Relaxed structures: MgYAg6

One point defect at a time was put into MgYAg6: Y vacancy; Ag vacancy (next to 8 Ag, 1 Mg and 3 Y); Ag vacancy (next to 8 Ag, 3 Mg and 1 Y). The perfect cell has 32 atoms. Its lattice was held, and the atoms relaxed.

A neutral Y vacancy in MgYAg6 (C2/m), 32-atom cell, relaxed in r2SCAN:
{"group": "C2/m", "cell": {"a": 16.899, "b": 8.467, "c": 9.391, "beta": 116.54}, "sites": [["Ag", "4i", 0.0646, 0, 0.7642], ["Ag", "4i", 0.0678, 0.5, 0.752], ["Ag", "4i", 0.1268, 0.5, 0.4883], ["Ag", "4i", 0.1318, 0, 0.4994], ["Ag", "4i", 0.1897, 0.5, 0.2509], ["Ag", "4i", 0.1906, 0, 0.2455], ["Ag", "8j", 0.0639, 0.2303, 0.2387], ["Ag", "8j", 0.1268, 0.2438, 0.9961], ["Ag", "8j", 0.1925, 0.2496, 0.7536], ["Mg", "4f", 0.25, 0.25, 0.5], ["Mg", "4i", 0.2458, 0.5, 0.0015], ["Y", "2b", 0, 0.5, 0], ["Y", "4h", 0, 0.2449, 0.5]]}

A neutral Y vacancy in MgYAg6 (C2/m), 32-atom cell, relaxed in PBEsol:
{"group": "C2/m", "cell": {"a": 16.702, "b": 8.372, "c": 9.294, "beta": 116.5}, "sites": [["Ag", "4i", 0.0642, 0, 0.7629], ["Ag", "4i", 0.0672, 0.5, 0.7521], ["Ag", "4i", 0.1269, 0.5, 0.4899], ["Ag", "4i", 0.1311, 0, 0.5002], ["Ag", "4i", 0.1895, 0.5, 0.2507], ["Ag", "4i", 0.1899, 0, 0.2464], ["Ag", "8j", 0.0637, 0.2323, 0.2399], ["Ag", "8j", 0.1264, 0.2439, 0.997], ["Ag", "8j", 0.192, 0.2499, 0.7536], ["Mg", "4f", 0.25, 0.25, 0.5], ["Mg", "4i", 0.2466, 0.5, 0.0013], ["Y", "2b", 0, 0.5, 0], ["Y", "4h", 0, 0.2455, 0.5]]}

A neutral Ag vacancy (next to 8 Ag, 1 Mg and 3 Y) in MgYAg6 (C2/m), 32-atom cell, relaxed in r2SCAN:
31
Lattice="0 8.4675 0 3.7495 -4.2337 -7.5722 -9.3912 0 0.0329" pbc="T T T"
Ag 0.939 0 -6.605
Ag 0.826 4.234 -6.569
Ag -3.8 -2.209 -6.412
Ag -3.8 2.209 -6.412
Ag 2.719 -2.095 -5.641
Ag -1.972 0 -5.561
Ag 2.719 2.095 -5.641
Ag -1.918 4.234 -5.578
Ag -0.025 -2.104 -4.694
Ag -4.678 0 -4.651
Ag -0.025 2.104 -4.694
Ag -4.757 4.234 -4.596
Mg 1.877 0 -3.819
Mg -2.801 2.122 -3.729
Mg -7.464 4.234 -3.705
Mg -2.801 6.346 -3.729
Ag -0.943 0 -2.882
Ag -5.613 2.076 -2.933
Ag -0.823 4.234 -2.89
Ag -5.613 6.391 -2.933
Ag -3.661 4.234 -1.995
Ag -3.685 0 -1.881
Ag -8.347 2.085 -1.94
Ag -8.347 6.382 -1.94
Ag -6.587 0 -1.003
Ag -1.868 2.182 -0.984
Ag -1.868 6.286 -0.984
Y -0.051 0 -0.003
Y -4.829 2.216 -0.046
Y -9.175 4.234 0.01
Y -4.829 6.252 -0.046

A neutral Ag vacancy (next to 8 Ag, 1 Mg and 3 Y) in MgYAg6 (C2/m), 32-atom cell, relaxed in PBEsol:
31
Lattice="0 8.3716 0 3.7056 -4.1858 -7.4838 -9.2942 0 0.026" pbc="T T T"
Ag 0.928 0 -6.53
Ag 0.82 4.186 -6.505
Ag -3.764 -2.181 -6.359
Ag -3.764 2.181 -6.359
Ag 2.699 -2.072 -5.577
Ag 2.699 2.072 -5.577
Ag -1.943 0 -5.497
Ag -1.896 4.186 -5.528
Ag -0.022 -2.082 -4.644
Ag -4.631 0 -4.615
Ag -0.022 2.082 -4.644
Ag -4.707 4.186 -4.557
Mg 1.854 0 -3.77
Mg -2.774 2.098 -3.694
Mg -7.391 4.186 -3.662
Mg -2.774 6.273 -3.694
Ag -5.557 2.051 -2.894
Ag -0.827 4.186 -2.856
Ag -5.557 6.32 -2.894
Ag -0.94 0 -2.839
Ag -3.633 4.186 -1.972
Ag -3.664 0 -1.862
Ag -8.274 2.061 -1.914
Ag -8.274 6.311 -1.914
Ag -6.52 0 -0.978
Ag -1.853 2.152 -0.967
Ag -1.853 6.22 -0.967
Y -0.05 0 -0.001
Y -4.773 2.194 -0.047
Y -9.094 4.186 0
Y -4.773 6.178 -0.047

A neutral Ag vacancy (next to 8 Ag, 3 Mg and 1 Y) in MgYAg6 (C2/m), 32-atom cell, relaxed in r2SCAN:
31
Lattice="0 8.4675 0 3.7495 -4.2337 -7.5722 -9.3912 0 0.0329" pbc="T T T"
Y -5.531 4.234 -7.335
Ag -3.75 -2.002 -6.526
Ag 0.882 0 -6.485
Ag -3.75 2.002 -6.526
Ag 0.958 4.234 -6.529
Ag 2.704 -2.062 -5.612
Ag 2.704 2.062 -5.612
Ag -2.03 4.234 -5.648
Ag -1.907 0 -5.543
Ag -4.742 0 -4.656
Ag -0.047 -2.142 -4.634
Ag -0.047 2.142 -4.634
Mg -2.863 2.151 -3.797
Mg -7.477 4.234 -3.776
Mg -2.863 6.316 -3.797
Mg -7.505 0 -3.718
Ag -5.604 2.147 -2.92
Ag -0.968 4.234 -2.933
Ag -5.604 6.321 -2.92
Ag -0.875 0 -2.828
Ag -3.711 0 -1.976
Ag -3.686 4.234 -1.967
Ag -8.374 2.098 -1.908
Ag -8.374 6.369 -1.908
Ag -6.547 4.234 -1.067
Ag -6.556 0 -0.997
Ag -1.847 2.046 -1.042
Ag -1.847 6.421 -1.042
Y -4.69 2.119 0.002
Y -0.055 4.234 -0.042
Y -4.69 6.348 0.002

A neutral Ag vacancy (next to 8 Ag, 3 Mg and 1 Y) in MgYAg6 (C2/m), 32-atom cell, relaxed in PBEsol:
31
Lattice="0 8.3716 0 3.7056 -4.1858 -7.4838 -9.2942 0 0.026" pbc="T T T"
Y -5.496 4.186 -7.269
Ag -3.715 -1.993 -6.469
Ag -3.715 1.993 -6.469
Ag 0.942 4.186 -6.463
Ag 0.877 0 -6.437
Ag 2.685 -2.037 -5.552
Ag 2.685 2.037 -5.552
Ag -1.989 4.186 -5.582
Ag -1.889 0 -5.496
Ag -0.044 -2.115 -4.59
Ag -4.689 0 -4.614
Ag -0.044 2.115 -4.59
Mg -2.84 2.128 -3.757
Mg -2.84 6.243 -3.757
Mg -7.436 0 -3.682
Mg -7.393 4.186 -3.737
Ag -5.556 2.11 -2.877
Ag -0.955 4.186 -2.888
Ag -5.556 6.261 -2.877
Ag -0.881 0 -2.796
Ag -3.679 0 -1.947
Ag -8.299 2.075 -1.889
Ag -3.662 4.186 -1.944
Ag -8.299 6.297 -1.889
Ag -6.496 0 -0.967
Ag -1.833 2.035 -1.019
Ag -6.478 4.186 -1.045
Ag -1.833 6.337 -1.019
Y -4.64 2.095 0
Y -0.041 4.186 -0.039
Y -4.64 6.277 0
